Relaxed structures: Mg2Pt3Si

In Mg2Pt3Si, a fraction x of the Mg atoms was replaced by Zn. Every composition used one cell of 12 atoms with 4 of these sites, and the atoms and the lattice relaxed.

Mg2Pt3Si (R-3m), relaxed in PBEsol:
{"group": "R-3m", "cell": {"a": 5.409, "c": 11.291}, "sites": [["Mg", "6c", 0, 0, 0.374], ["Pt", "9d", 0, 0.5, 0.5], ["Si", "3a", 0, 0, 0]]}

Mg3ZnPt6Si2 (R3m), unstable to distortion according to a learned potential, relaxed in r2SCAN:
{"group": "R3m", "cell": {"a": 5.427, "c": 22.393}, "sites": [["Mg", "3a", 0, 0, 0.3094], ["Mg", "3a", 0, 0, 0.6874], ["Mg", "3a", 0, 0, 0.8141], ["Pt", "9b", 0.0004, 0.5002, 0.2503], ["Pt", "9b", 0.1667, 0.3334, 0.0842], ["Si", "3a", 0, 0, 0.0006], ["Si", "3a", 0, 0, 0.5005], ["Zn", "3a", 0, 0, 0.1846]]}

MgZnPt3Si (R3m), relaxed in PBEsol:
{"group": "R3m", "cell": {"a": 5.393, "c": 11.11}, "sites": [["Mg", "3a", 0, 0, 0.6209], ["Pt", "9b", 0.1668, 0.3337, 0.8352], ["Si", "3a", 0, 0, 0.0018], ["Zn", "3a", 0, 0, 0.3717]]}

MgZn3Pt6Si2 (R3m), unstable to distortion according to a learned potential, relaxed in r2SCAN:
{"group": "R3m", "cell": {"a": 5.423, "c": 21.98}, "sites": [["Mg", "3a", 0, 0, 0.1894], ["Pt", "9b", 0.0002, 0.5001, 0.2501], ["Pt", "9b", 0.1669, 0.3338, 0.0823], ["Si", "3a", 0, 0, 0.4996], ["Si", "3a", 0, 0, 0.9995], ["Zn", "3a", 0, 0, 0.3144], ["Zn", "3a", 0, 0, 0.6888], ["Zn", "3a", 0, 0, 0.811]]}

Zn2Pt3Si (R-3m), relaxed in PBEsol:
{"group": "R-3m", "cell": {"a": 5.39, "c": 10.876}, "sites": [["Pt", "9d", 0, 0.5, 0.5], ["Si", "3a", 0, 0, 0], ["Zn", "6c", 0, 0, 0.3782]]}

Zn2Pt3Si (R-3m), relaxed in r2SCAN:
{"group": "R-3m", "cell": {"a": 5.427, "c": 10.867}, "sites": [["Pt", "9d", 0, 0.5, 0.5], ["Si", "3a", 0, 0, 0], ["Zn", "6c", 0, 0, 0.3777]]}
